Monoclinic RbKLa2Te4 from first principles

The starting structure is that of KLaO2 (R-3m), with half of the K replaced by Rb and O replaced by Te in one ordered arrangement.

We optimised the atoms and lattice with plane-wave PBE in VASP, keeping the symmetry. For comparison we relaxed it with the machine-learned potential PET-OMat-S.

Computing times, on virtual CPUs of a shared server
Method | k-points | One run
PBE (VASP) | 6×6×3 | 9.3 min on 2 CPUs
PET-OMat-S | n/a | under 1 s on 1 CPU
One run is the wall time to compute the 8-atom cell from scratch, at fixed geometry with those k-points, plus any analysis of its bands, orbitals and charges, which differs between methods.

Spin-orbit coupling is left out of the properties listed below, though the crystal holds Te.

The crystal is monoclinic (C2/m). Its primitive cell in extended XYZ format, in Å:
8
Lattice="8.4974 -2.369 0.0852 8.4974 2.369 0.0852 -1.3943 0 8.0856" pbc="T T T"
K 0 0 0
Rb 7.8 0 4.128
Te 1.954 0 3.085
Te 5.899 0 0.99
Te 9.702 0 7.266
Te 13.646 0 5.171
La 12.424 0 2.148
La 3.176 0 6.107

Rb has 6 Te at 3.67 to 3.68 Å; K has 6 Te at 3.63 to 3.65 Å; La has 6 Te at 3.25 to 3.26 Å.

Band gap (eV): PBE gives 1.70
Formation energy (eV/atom): PBE gives −1.495, PET-OMat-S gives −1.501
Volume per atom (Å³): PBE gives 40.76, PET-OMat-S gives 40.80
Bulk modulus (GPa): PBE gives 24, PET-OMat-S gives 24
Harmonic-mean hole mass (m_e): PBE gives 0.50
Shear modulus (GPa): PBE gives 14, PET-OMat-S gives 14
Debye temperature from elasticity (K): PBE gives 166, PET-OMat-S gives 164

In PBE the gap is indirect; the valence edge is mainly Te p; the conduction edge is mainly La d. The hybrid HSE06@PBE in the program GPAW has no result, as it didn't converge within the allowed steps.

At 0 K, PBE finds no imaginary vibration at the zone centre.